Orthorhombic MgCd7SeTe7 from first principles

MgCd7SeTe7 was modelled from Zn8SeTe7 (Pmm2; itself made from ZnTe by substitution) by replacing 87.5% of the Zn by Cd in an ordered pattern, then replacing Zn by Mg.

HSE06: hybrid DFT (VASP), gave the structure
r2SCAN: meta-GGA DFT (VASP), relaxed for itself
SevenNet-0: machine-learned potential, relaxed for itself

Computing times, on virtual CPUs of a shared Intel Xeon server
Method | k-points | One run
HSE06 (VASP) | 3×2×1 | 2.9 min on 12 CPUs
r2SCAN (VASP) | 6×3×2 | 4.2 min on 16 CPUs
mBJ (VASP) | 6×3×2 | 6.8 min on 2 CPUs
M06 (VASP) | 3×2×1 | 13 min on 12 CPUs
SevenNet-0 | n/a | under 1 s on 1 CPU
One run is the wall time to compute the 16-atom cell from scratch, at fixed geometry with those k-points, plus any analysis of its bands, orbitals and charges, which differs between methods. Semilocal runs correct the energies, forces and stresses of HSE06 (VASP) for a coarse k-mesh, and a single run's time leaves them out.

Spin-orbit coupling is left out of the properties listed below, though the crystal holds Te. The HSE06 k-mesh is coarse, which can put its gap about 0.1 eV off.

data_MgCd7SeTe7
_symmetry_space_group_name_H-M 'Pmm2'
_symmetry_Int_Tables_number 25
_cell_length_a 4.596
_cell_length_b 9.199
_cell_length_c 12.966
_cell_angle_alpha 90
_cell_angle_beta 90
_cell_angle_gamma 90
loop_
_atom_site_label
_atom_site_fract_x
_atom_site_fract_y
_atom_site_fract_z
Cd1 0 0.2621 0.7585
Cd2 0.5 0.5 0.5009
Cd3 0 0.2516 0.2458
Mg1 0.5 0.5 0.9834
Cd4 0.5 0 0.0017
Cd5 0.5 0 0.5037
Se1 0 0.5 0.8812
Te1 0.5 0.2531 0.6307
Te2 0 0.5 0.3747
Te3 0.5 0.2594 0.1177
Te4 0 0 0.8751
Te5 0 0 0.3739

Property | Method and value
Band gap (eV) | HSE06 gives 1.61, r2SCAN gives 1.24
Formation energy (eV/atom) | HSE06 gives −0.669, r2SCAN gives −0.653, SevenNet-0 gives −0.560
Volume per atom (Å³) | HSE06 gives 34.26, r2SCAN gives 34.18, SevenNet-0 gives 35.19
Bulk modulus (GPa) | SevenNet-0 gives 35

In HSE06 the gap is direct; the valence edge is mainly Te p; the conduction edge is mainly Cd s and Te s. PBEsol in the program VASP disagrees on the band gap, giving 0.73 eV. Local-orbital BLYP in the program SIESTA disagrees on the band gap, giving 0.76 eV.

At 0 K, SevenNet-0 finds no imaginary vibration in a supercell of 32 atoms.